Relaxed structures: WSeO6

In WSeO6, every W atom was replaced by Te or Re. Each began in the structure of WSeO6, and the atoms and the lattice relaxed within its symmetry.

WSeO6 (P6/mmm), unstable to distortion according to a learned potential, relaxed in PBEsol (SIESTA):
{"group": "P6/mmm", "cell": {"a": 7.285, "c": 7.531}, "sites": [["O", "6i", 0, 0.5, 0.2501], ["O", "6l", 0.2116, 0.4232, 0], ["O", "6m", 0.1951, 0.3902, 0.5], ["Se", "3g", 0, 0.5, 0.5], ["W", "3f", 0, 0.5, 0]]}

ReSeO6 (P6/mmm), unstable to distortion according to a learned potential, relaxed in PBEsol (SIESTA):
{"group": "P6/mmm", "cell": {"a": 7.264, "c": 7.712}, "sites": [["O", "6i", 0, 0.5, 0.2347], ["O", "6l", 0.2134, 0.4267, 0], ["O", "6m", 0.1977, 0.3953, 0.5], ["Re", "3f", 0, 0.5, 0], ["Se", "3g", 0, 0.5, 0.5]]}

TeSeO6 (P6/mmm), held on the lattice of WSeO6, relaxed in LDA (VASP):
{"group": "P6/mmm", "cell": {"a": 7.163, "c": 7.331}, "sites": [["O", "6i", 0, 0.5, 0.2578], ["O", "6l", 0.2, 0.3999, 0], ["O", "6m", 0.2003, 0.4006, 0.5], ["Se", "3g", 0, 0.5, 0.5], ["Te", "3f", 0, 0.5, 0]]}
